Cubic Ru3Cd7 from first principles

This crystal was derived from Ir3Sn7 (Im-3m) by replacing Sn by Cd, then replacing Ir by Ru.

How was it computed?
r2SCAN: meta-GGA DFT (VASP), gave the structure
PBEsol: plane-wave DFT (GPAW), relaxed for itself
SevenNet-0: machine-learned potential, relaxed for itself

Computing times, on virtual CPUs of a shared AMD EPYC server
Method | k-points | One run
r2SCAN (VASP) | 5×5×5 | not given
r2SCAN (GPAW) | 5×5×5 | 26 min on 8 CPUs
PBEsol (GPAW) | 5×5×5 | 2 min on 8 CPUs
MVS (VASP) | 5×5×5 | not given
SevenNet-0 | n/a | under 1 s on 1 CPU
One run is the wall time to compute the 20-atom cell from scratch, at fixed geometry with those k-points, plus any analysis of its bands, orbitals and charges, which differs between methods.

A machine-learned potential finds that this structure, once disturbed, distorts and gains at least 83 meV per atom. The density of states is a broadened average over interpolated bands, and can be 20% or more from the value at the Fermi level itself.

Where are the atoms?
The crystal is cubic (Im-3m). Its primitive cell in extended XYZ format, in Å:
20
Lattice="-6.6322 -3.8291 2.7076 6.6322 -3.8291 2.7076 0 7.6582 2.7076" pbc="T T T"
Cd 1.658 -2.872 4.061
Cd -1.658 2.872 4.061
Cd -1.658 -2.872 4.061
Cd 1.658 2.872 4.061
Cd 3.316 0 4.061
Cd -3.316 0 4.061
Cd 0 0 2.598
Cd 0 0 5.525
Cd -2.121 -1.225 0.866
Cd -4.511 -2.604 1.842
Cd 0 5.209 1.842
Cd 0 2.45 0.866
Cd 2.121 -1.225 0.866
Cd 4.511 -2.604 1.842
Ru 2.356 1.36 1.923
Ru 4.277 2.469 3.492
Ru -2.356 1.36 1.923
Ru -4.277 2.469 3.492
Ru 0 -2.72 1.923
Ru 0 -4.938 3.492

What does the calculation predict?
Property | Method and value
Formation energy (eV/atom) | r2SCAN gives 0.376, PBEsol gives 0.414, SevenNet-0 gives 0.238
Volume per atom (Å³) | r2SCAN gives 20.63, PBEsol gives 19.87, SevenNet-0 gives 21.64
Bulk modulus (GPa) | SevenNet-0 gives 68
Density of states within 0.4 eV of E_F (states/eV per atom) | r2SCAN gives 0.62, PBEsol gives 0.69

It has no band gap in r2SCAN, and the states at the Fermi level are mainly Ru d.

What is known of its stability?
At 0 K, SevenNet-0 finds a vibration that is very soft or unstable. In r2SCAN it is unstable against its elements.